Orthorhombic ScPO4 from first principles

This crystal was built from AlPO4 (Cmcm) by replacing Al by Sc.

Structure relaxed by r2SCAN in the program VASP. Also run on that structure: G0W0@r2SCAN (VASP). Relaxed separately: PBEsol (VASP).

Computing times, on virtual CPUs of a shared Intel Xeon server
Method | k-points | One run
r2SCAN (VASP) | 7×7×5 | 6.6 min on 1 CPU
PBEsol (VASP) | 7×7×5 | 3.3 min on 1 CPU
SCAN (VASP) | 7×7×5 | 4.8 min on 2 CPUs
MS1 (VASP) | 7×7×5 | 6.4 min on 2 CPUs
DD-RSH-CAM (VASP) | 4×4×3 | 9.8 min on 16 CPUs
HSE06 (VASP) | 4×4×3 | 9.2 min on 16 CPUs
G0W0@r2SCAN (VASP) | 4×4×3 | 23 min on 16 CPUs
evGW0@r2SCAN (VASP) | 2×2×2 | 11 min on 4 CPUs
RPA@r2SCAN (VASP) | n/a | 87 min on 16 CPUs
G0W0+BSE (VASP) | 5×5×4 | 14 min on 16 CPUs
One run is the wall time to compute the 12-atom cell from scratch, at fixed geometry with those k-points, plus any analysis of its bands, orbitals and charges, which differs between methods. One run of DD-RSH-CAM (VASP) leaves out the run for its permittivity. Semilocal runs correct the energies, forces and stresses of HSE06 (VASP) for a coarse k-mesh, and a single run's time leaves them out. The time of a method with +BSE in its name includes its semilocal bands and screening, but not the run whose gap it borrows. The RPA's time for a cell covers about twenty starts of its program, on the primitive cell and several k-meshes, which count as one run.

The G0W0@r2SCAN gap is rough, as its basis and k-mesh aren't fully converged. The formation energy's elemental references include orthorhombic P.

{"space_group": "Cmcm (No. 63)", "abc_angstrom": [5.295, 8.001, 6.687], "angles": [90, 90, 90], "sites": [["O", "8f", 0, 0.2494, 0.561], ["O", "8g", 0.2594, 0.0339, 0.25], ["Sc", "4a", 0, 0, 0], ["P", "4c", 0, 0.647, 0.25]]}

Sc has 6 O at 2.04 to 2.18 Å; P has 4 O at 1.51 to 1.56 Å.

Property | r2SCAN | G0W0@r2SCAN | PBEsol
Band gap (eV) | 4.00 | 6.53 | 3.42
Formation energy (eV/atom) | −3.155 | n/a | −2.963
Volume per atom (Å³) | 11.80 | n/a | 11.77
Mean static permittivity | n/a | n/a | 12.0
Bulk modulus (GPa) | 103 | n/a | 97
Harmonic-mean electron mass (m_e) | 1.341 | n/a | 1.254

In r2SCAN the gap is indirect; the valence edge is mainly O p; the conduction edge is mainly Sc d. The self-consistent evGW0@r2SCAN in the program VASP gives a band gap of 7.13 eV. Excitons were added by the Bethe-Salpeter equation (G0W0+BSE, in VASP), on PBEsol bands moved rigidly to the gap of G0W0@r2SCAN. In tests, such excitons' binding energies lay up to 35% above those of published calculations. The ions are held still. In a polar crystal their screening weakens the real binding, at times severalfold if it is well under 1 eV. The equation's k-mesh and limited bands can put its refractive index 5% off, or 10% near the absorption edge. Too narrow a borrowed gap puts the excitons too low by as much, and an index too high. In G0W0+BSE, the lowest direct exciton's binding energy is 0.96 eV, the lowest bright exciton's energy is 5.90 eV and the mean refractive index at 589 nm is 1.79. The binding energy counts from the smallest direct gap, and that exciton is dark or weak.

A sample of this composition has been made, with a cell that fits I41/amd (Spassky et al., 2022).

At 0 K, PBEsol finds no imaginary vibration at the zone centre. The RPA's numerical error is about 5 meV per atom in a crystal with a clear gap and 15 in one without, or at times three times that, so it doesn't resolve smaller differences. In RPA@r2SCAN (VASP), at the r2SCAN geometry, this crystal's formation energy from the elements is −3.093 eV/atom.